Computed properties of ZrNi2Hg3 (P6/mmm)

This crystal was built from ZrNi2Zn3 (P6/mmm) by replacing Zn by Hg.

The geometry is from r2SCAN (500 eV cutoff) under symmetry constraints. Values from the hybrid HSE06 and PBEsol follow a separate relaxation.

Computing times, on virtual CPUs of a shared AMD EPYC server
Method | k-points | One run
r2SCAN | 10×10×10 | 55 s on 1 CPU
PBEsol | 10×10×10 | 55 s on 1 CPU
r2SCAN+rVV10 | 10×10×10 | 37 s on 1 CPU
HSE06 | 8×8×8 | 48 s on 8 CPUs
HSE03 | 8×8×8 | 46 s on 8 CPUs
PBEsol+DMFT (w2dynamics) | 10×10×10 | not given
One run is the wall time to compute the 6-atom cell from scratch, at fixed geometry with those k-points, plus any analysis of its bands, orbitals and charges, which differs between methods. DMFT's k-points and times are for primitive cells, which can have fewer atoms, and one run covers its bands and all the iterations of its loop.

A machine-learned potential finds that this structure, once disturbed, distorts and gains at least 210 meV per atom. The properties listed below are for a state with no moment on Ni. HSE06 tends to make a metal's bands too wide and its moments too large, so a GGA is often nearer to measurement. The density of states is a broadened average over interpolated bands, and can be 20% or more from the value at the Fermi level itself.

Property | r2SCAN | HSE06 | PBEsol
Formation energy (eV/atom) | 0.258 | 0.212 | 0.166
Volume per atom (Å³) | 18.35 | 18.37 | 17.97
Bulk modulus (GPa) | n/a | n/a | 130
Density of states at E_F (states/eV per atom) | 0.68 | 0.52 | 0.74
Shear modulus (GPa) | n/a | n/a | 35
Debye temperature from elasticity (K) | n/a | n/a | 214

It has no band gap in r2SCAN, and the states at the Fermi level are mainly Zr d and Ni d. It has none in HSE06 or HSE03 either. Dynamical mean-field theory (PBEsol+DMFT in w2dynamics; U = 8.5 eV and J = 0.93 eV on Ni d) describes the paramagnet at 600 K. Such results depend on U and J. The paramagnet is a Fermi liquid. It has a mass enhancement of 1.2 and no large unscreened d moment.

At 0 K, r2SCAN finds it unstable, with imaginary vibration at the zone centre (down to 62i cm⁻¹). In r2SCAN it is unstable against its elements.

The crystal is hexagonal (P6/mmm). Its primitive cell in JSON:
{"lattice_angstrom": [[5.5111, 0.0, 0.0], [-2.7556, 4.7728, 0.0], [0.0, 0.0, 4.1848]], "species": ["Ni", "Ni", "Hg", "Hg", "Hg", "Zr"], "fractional": [[0.3333, 0.6667, 0.0], [0.6667, 0.3333, 0.0], [0.5, 0.0, 0.5], [0.5, 0.5, 0.5], [0.0, 0.5, 0.5], [0.0, 0.0, 0.0]]}